Relaxed structures: LiTi2O4

Films of LiTi2O4 with (010) faces were cut to different thicknesses. Each has the bulk's composition, and bare surfaces. Indices refer to the conventional cell of the ordered crystal (Imm2). The in-plane lattice was held at the bulk's, and all atoms relaxed.

The (010) surface of LiTi2O4 (Imm2), 4.0 Å film, relaxed in PBEsol:
14
Lattice="8.9813 0 0 0 3.7981 0 0 0 15.0082" pbc="T T F"
Li 1.666 1.899 6.149
O 7.554 1.899 6.165
O 0.851 0 6.434
O 5.823 0 6.437
Ti 7.828 0 6.619
O 3.627 1.899 6.606
Ti 5.591 1.899 6.744
Ti 1.101 0 8.264
O 8.118 0 8.402
Ti 3.338 1.899 8.389
O 1.332 1.899 8.571
O 5.341 1.899 8.574
O 3.063 0 8.843
Li 6.157 0 8.86

The (010) surface of LiTi2O4 (Imm2), 6.0 Å film, relaxed in PBEsol:
21
Lattice="8.9813 0 0 0 3.7981 0 0 0 17.0164" pbc="T T F"
O 7.599 1.899 6.244
Li 1.665 1.899 6.258
O 0.879 0 6.443
O 5.868 0 6.448
Ti 8.002 0 6.628
O 3.698 1.899 6.578
Ti 5.509 1.899 6.601
Ti 0.918 0 8.508
O 3.071 0 8.508
Li 5.911 0 8.508
O 7.868 0 8.508
O 1.352 1.899 8.508
Ti 3.327 1.899 8.508
O 5.444 1.899 8.508
Ti 8.002 0 10.388
O 3.698 1.899 10.439
Ti 5.509 1.899 10.416
O 0.879 0 10.573
O 5.868 0 10.569
Li 1.665 1.899 10.758
O 7.599 1.899 10.773

The (010) surface of LiTi2O4 (Imm2), 8.0 Å film, relaxed in PBEsol:
28
Lattice="8.9813 0 0 0 3.7981 0 0 0 19.0246" pbc="T T F"
O 7.568 1.899 6.157
Li 1.712 1.899 6.299
O 0.834 0 6.465
O 5.861 0 6.452
O 3.651 1.899 6.539
Ti 7.94 0 6.587
Ti 5.461 1.899 6.626
Ti 0.983 0 8.449
O 7.945 0 8.419
Li 5.993 0 8.547
O 1.362 1.899 8.501
Ti 3.471 1.899 8.535
O 5.487 1.899 8.495
O 3.122 0 8.567
O 0.996 0 10.529
O 5.852 0 10.524
Ti 7.962 0 10.489
Li 1.502 1.899 10.477
O 7.612 1.899 10.457
O 3.454 1.899 10.606
Ti 5.474 1.899 10.576
Ti 0.971 0 12.399
Ti 3.449 1.899 12.437
O 8.142 0 12.486
O 1.37 1.899 12.573
O 5.325 1.899 12.56
Li 6.203 0 12.725
O 3.077 0 12.868

The (010) surface of LiTi2O4 (Imm2), 10.0 Å film, relaxed in PBEsol:
35
Lattice="8.9813 0 0 0 3.7981 0 0 0 21.0328" pbc="T T F"
O 7.58 1.899 6.192
Li 1.709 1.899 6.327
O 0.818 0 6.479
O 5.875 0 6.467
O 3.669 1.899 6.496
Ti 7.963 0 6.614
Ti 5.446 1.899 6.615
Ti 0.999 0 8.523
O 3.101 0 8.503
O 7.973 0 8.452
O 1.362 1.899 8.496
O 5.469 1.899 8.486
Li 6.011 0 8.55
Ti 3.464 1.899 8.569
O 1.018 0 10.516
O 5.836 0 10.516
Ti 7.985 0 10.516
Li 1.511 1.899 10.516
O 3.429 1.899 10.516
Ti 5.429 1.899 10.516
O 7.634 1.899 10.516
Ti 0.999 0 12.51
O 3.101 0 12.53
Li 6.011 0 12.483
O 1.362 1.899 12.536
Ti 3.464 1.899 12.464
O 5.469 1.899 12.547
O 7.973 0 12.581
Ti 7.963 0 14.418
Ti 5.446 1.899 14.418
O 3.669 1.899 14.537
O 0.818 0 14.554
O 5.875 0 14.566
Li 1.709 1.899 14.706
O 7.58 1.899 14.841
